Relaxed structures: Li2HgSiS3Se

The Li and Hg atoms of Li2HgSiS3Se were arranged in different patterns on the sites that they share. All patterns used one cell of 16 atoms with 6 of these sites, and the atoms and the lattice relaxed.

Li2HgSiS3Se (Cm), Cm order with 67% unlike pairs, relaxed in HSE06 (VASP):
{"group": "Cm", "cell": {"a": 7.888, "b": 7.805, "c": 6.779, "beta": 124.95}, "sites": [["Hg", "2a", 0.0057, 0.5, 0.508], ["Li", "4b", 0.5, 0.2627, 0.0028], ["S", "2a", 0.1103, 0, 0.281], ["S", "4b", 0.1294, 0.2154, 0.7561], ["Se", "2a", 0.1678, 0.5, 0.2591], ["Si", "2a", 0.0191, 0, 0.5217]]}

Li2HgSiS3Se (Cm), Cm order with 67% unlike pairs, relaxed in PBEsol (VASP):
{"group": "Cm", "cell": {"a": 7.85, "b": 7.752, "c": 6.741, "beta": 124.93}, "sites": [["Hg", "2a", 0.0097, 0.5, 0.5112], ["Li", "4b", 0.4978, 0.2645, 0.0022], ["S", "2a", 0.1131, 0, 0.2801], ["S", "4b", 0.1297, 0.2166, 0.7589], ["Se", "2a", 0.165, 0.5, 0.2537], ["Si", "2a", 0.0189, 0, 0.5203]]}

Li2HgSiS3Se (Cm), Cm order with 67% unlike pairs, relaxed in r2SCAN (VASP):
{"group": "Cm", "cell": {"a": 7.909, "b": 7.832, "c": 6.761, "beta": 125.24}, "sites": [["Hg", "2a", 0.0057, 0.5, 0.5075], ["Li", "4b", 0.0006, 0.2372, 0.0034], ["S", "2a", 0.1086, 0, 0.2792], ["S", "4b", 0.1303, 0.2149, 0.7578], ["Se", "2a", 0.1667, 0.5, 0.2566], ["Si", "2a", 0.019, 0, 0.5218]]}

Li2HgSiS3Se (P1), relaxed in HSE06 (VASP):
16
Lattice="0.0596 -4.0035 5.3598 0.0891 4.0343 5.3807 -8.0529 -0.0297 0.0139" pbc="T T T"
Li -5.949 0.014 2.579
Si -2.053 0.017 2.604
S -3.796 0.098 3.822
Se -0.153 -0.114 3.85
Hg -3.973 -1.983 5.307
Hg 0.069 2.051 5.311
Li 0.056 -2.092 5.389
Li -3.956 1.912 5.406
S -1.888 -2.211 6.797
S -6.062 -1.75 6.796
S -5.9 1.793 6.814
S -2.021 2.284 6.799
Li -1.848 0.044 7.942
Si -6.005 0.017 7.981
Se -4.105 -0.114 9.228
S -7.748 0.099 9.199

Li2HgSiS3Se (P1), relaxed in PBEsol (VASP):
16
Lattice="0.0518 -3.9771 5.3218 0.0949 4.0183 5.3503 -8.0106 -0.0434 0.0147" pbc="T T T"
Li -5.902 0.012 2.549
Si -2.042 0.019 2.591
Se -0.128 -0.125 3.828
S -3.794 0.102 3.807
Hg -3.962 -1.979 5.266
Hg 0.065 2.04 5.273
Li 0.043 -2.087 5.366
Li -3.94 1.889 5.387
S -6.04 -1.753 6.744
S -1.888 -2.172 6.75
S -5.872 1.804 6.772
S -2.013 2.266 6.75
Si -5.974 0.018 7.934
Li -1.823 0.055 7.878
Se -4.06 -0.126 9.172
S -7.726 0.101 9.151

Li2HgSiS3Se (P1), relaxed in r2SCAN (VASP):
16
Lattice="0.0572 -4.0104 5.3661 0.0884 4.0314 5.3796 -8.0419 -0.0315 0.0161" pbc="T T T"
Li -5.931 0.017 2.564
Si -2.052 0.011 2.61
Se -0.141 -0.13 3.847
S -3.795 0.101 3.832
Hg -3.97 -1.997 5.307
Hg 0.066 2.039 5.306
Li 0.043 -2.085 5.4
Li -3.963 1.92 5.414
S -1.884 -2.219 6.812
S -6.066 -1.763 6.804
S -5.89 1.786 6.826
S -2.03 2.274 6.803
Li -1.838 0.043 7.929
Si -6 0.006 7.99
Se -4.089 -0.135 9.227
S -7.743 0.096 9.213

Li2HgSiS3Se (Cc), relaxed in PBEsol (VASP):
{"group": "Cc", "cell": {"a": 10.619, "b": 8.011, "c": 8.041, "beta": 90.77}, "sites": [["Hg", "4a", 0.231, 0.002, 0.5027], ["Li", "4a", 0.2644, 0.4851, 0.5012], ["Li", "4a", 0.4891, 0.2637, 0.2412], ["S", "4a", 0.1067, 0.2678, 0.4797], ["S", "4a", 0.3795, 0.4657, 0.7544], ["S", "4a", 0.385, 0.0199, 0.7555], ["Se", "4a", 0.1091, 0.2764, 0.0238], ["Si", "4a", 0.4915, 0.251, 0.7594]]}

Li2HgSiS3Se (Cc), relaxed in r2SCAN (VASP):
{"group": "Cc", "cell": {"a": 10.707, "b": 8.068, "c": 8.074, "beta": 90.67}, "sites": [["Hg", "4a", 0.2297, 0.0038, 0.5015], ["Li", "4a", 0.2627, 0.4895, 0.5028], ["Li", "4a", 0.4915, 0.2602, 0.2422], ["S", "4a", 0.1061, 0.2688, 0.4771], ["S", "4a", 0.3814, 0.4656, 0.7552], ["S", "4a", 0.3854, 0.0229, 0.7541], ["Se", "4a", 0.1087, 0.2735, 0.0256], ["Si", "4a", 0.4908, 0.2516, 0.7593]]}

Li2HgSiS3Se (Cm), Cm order with 50% unlike pairs, relaxed in HSE06 (VASP):
{"group": "Cm", "cell": {"a": 10.674, "b": 8.082, "c": 8.078, "beta": 90.68}, "sites": [["Hg", "4b", 0.004, 0.2477, 0.0014], ["Li", "2a", 0.235, 0, 0.7143], ["Li", "2a", 0.2438, 0.5, 0.2701], ["Li", "4b", 0.4927, 0.2384, 0.5022], ["S", "2a", 0.3474, 0.5, 0.9884], ["S", "2a", 0.3628, 0, 0.4662], ["S", "4b", 0.1312, 0.2205, 0.266], ["S", "4b", 0.1326, 0.2813, 0.743], ["Se", "2a", 0.3437, 0, 0.0126], ["Se", "2a", 0.373, 0.5, 0.5401], ["Si", "2a", 0.2411, 0, 0.2625], ["Si", "2a", 0.2449, 0.5, 0.7564]]}

Li2HgSiS3Se (Cm), Cm order with 50% unlike pairs, relaxed in PBEsol (VASP):
{"group": "Cm", "cell": {"a": 10.562, "b": 8.071, "c": 8.026, "beta": 90.64}, "sites": [["Hg", "4b", 0.0035, 0.2484, 0.0021], ["Li", "2a", 0.2299, 0, 0.7105], ["Li", "2a", 0.2426, 0.5, 0.2699], ["Li", "4b", 0.493, 0.2369, 0.5033], ["S", "2a", 0.3485, 0.5, 0.9926], ["S", "2a", 0.3642, 0, 0.4674], ["S", "4b", 0.131, 0.2225, 0.2672], ["S", "4b", 0.1328, 0.2802, 0.7428], ["Se", "2a", 0.3422, 0, 0.007], ["Se", "2a", 0.3767, 0.5, 0.539], ["Si", "2a", 0.2412, 0, 0.2614], ["Si", "2a", 0.2464, 0.5, 0.7572]]}

Li2HgSiS3Se (Cm), Cm order with 50% unlike pairs, relaxed in r2SCAN (VASP):
{"group": "Cm", "cell": {"a": 10.68, "b": 8.071, "c": 8.076, "beta": 90.68}, "sites": [["Hg", "4b", 0.0042, 0.2478, 0.0015], ["Li", "2a", 0.2354, 0, 0.7135], ["Li", "2a", 0.244, 0.5, 0.2698], ["Li", "4b", 0.493, 0.2392, 0.5024], ["S", "2a", 0.3457, 0.5, 0.9899], ["S", "2a", 0.364, 0, 0.4657], ["S", "4b", 0.1313, 0.2212, 0.2672], ["S", "4b", 0.1325, 0.2806, 0.742], ["Se", "2a", 0.3423, 0, 0.011], ["Se", "2a", 0.3732, 0.5, 0.5403], ["Si", "2a", 0.2412, 0, 0.2628], ["Si", "2a", 0.2447, 0.5, 0.7564]]}
